Computed properties of Bi3InTe6 (Cmc21)

The starting structure is a calculated one from the Alexandria database (agm003576042).

The geometry is from HSE06 (our DFT code, 420 eV cutoff) under symmetry constraints. Values from r2SCAN (our DFT code) and the machine-learned potential PET-OMat-S follow a separate relaxation.

Computing times, on virtual CPUs of a shared AMD EPYC server
Method | k-points | One run
HSE06 (our DFT code) | 2×2×3 | 97 s on 4 CPUs
HSE06 (VASP) | 2×2×2 | not given
r2SCAN (our DFT code) | 2×2×3 | 68 s on 2 CPUs
revTPSS (VASP) | 2×2×3 | not given
SCAN+rVV10 (VASP) | 2×2×3 | not given
HISS (our DFT code) | 1×1×2 | 53 s on 2 CPUs
PET-OMat-S | n/a | under 1 s on 1 CPU
One run is the wall time to compute the 20-atom cell from scratch, at fixed geometry with those k-points, plus any analysis of its bands, orbitals and charges, which differs between methods. Semilocal runs correct the energies, forces and stresses of HSE06 (VASP) for a coarse k-mesh, and a single run's time leaves them out.

Spin-orbit coupling is left out of the properties listed below, though the crystal holds Bi and Te.

Property | HSE06 | r2SCAN | PET-OMat-S
Band gap (eV) | 0.65 | 0.54 | n/a
Formation energy (eV/atom) | −0.189 | −0.199 | −0.161
Volume per atom (Å³) | 36.01 | 36.49 | 36.97
Bulk modulus (GPa) | n/a | n/a | 23
Harmonic-mean hole mass (m_e) | n/a | 0.41 | n/a
Highest TO phonon at Γ (cm⁻¹) | n/a | n/a | 170

In HSE06 the gap is nearly direct; the valence edge is mainly Te p. Local-orbital PBEsol+D3(BJ) in the program PySCF disagrees on the band gap, giving 0.15 eV. LDA in the program GPAW disagrees on the band gap, giving 0.18 eV.

At 0 K, PBEsol in our DFT code finds a vibration that is very soft or unstable.

data_Bi3InTe6
_symmetry_space_group_name_H-M 'Cmc21'
_symmetry_Int_Tables_number 36
_cell_length_a 12.5
_cell_length_b 15.622
_cell_length_c 7.376
_cell_angle_alpha 90
_cell_angle_beta 90
_cell_angle_gamma 90
loop_
_atom_site_label
_atom_site_fract_x
_atom_site_fract_y
_atom_site_fract_z
In1 0 0.2998 0.1476
Te1 0 0.7233 0.2759
Te2 0 0.4592 0.3277
Te3 0.1648 0.0274 0.7994
Te4 0.1714 0.2246 0.3403
Bi1 0 0.0918 0.5217
Bi2 0.3171 0.1136 0.0735